Relaxed structures: GeSi3O8

Hydrostatic pressure was applied to GeSi3O8. The atoms and the lattice relaxed at each pressure.

GeSi3O8 (Pmmm), at 5 GPa, relaxed in PBEsol (VASP):
{"group": "Pmmm", "cell": {"a": 2.724, "b": 5.963, "c": 5.989}, "sites": [["Ge", "1d", 0.5, 0, 0.5], ["O", "2m", 0, 0.3065, 0], ["O", "2n", 0, 0.205, 0.5], ["O", "2s", 0.5, 0, 0.1869], ["O", "2t", 0.5, 0.5, 0.3056], ["Si", "1a", 0, 0, 0], ["Si", "1f", 0.5, 0.5, 0], ["Si", "1g", 0, 0.5, 0.5]]}

GeSi3O8 (Pmmm), at 10 GPa, relaxed in PBEsol (VASP):
{"group": "Pmmm", "cell": {"a": 2.715, "b": 5.925, "c": 5.95}, "sites": [["Ge", "1d", 0.5, 0, 0.5], ["O", "2m", 0, 0.3059, 0], ["O", "2n", 0, 0.2054, 0.5], ["O", "2s", 0.5, 0, 0.1874], ["O", "2t", 0.5, 0.5, 0.305], ["Si", "1a", 0, 0, 0], ["Si", "1f", 0.5, 0.5, 0], ["Si", "1g", 0, 0.5, 0.5]]}

GeSi3O8 (Pmmm), at 15 GPa, relaxed in PBEsol (VASP):
{"group": "Pmmm", "cell": {"a": 2.706, "b": 5.892, "c": 5.915}, "sites": [["Ge", "1d", 0.5, 0, 0.5], ["O", "2m", 0, 0.3054, 0], ["O", "2n", 0, 0.2058, 0.5], ["O", "2s", 0.5, 0, 0.1878], ["O", "2t", 0.5, 0.5, 0.3045], ["Si", "1a", 0, 0, 0], ["Si", "1f", 0.5, 0.5, 0], ["Si", "1g", 0, 0.5, 0.5]]}
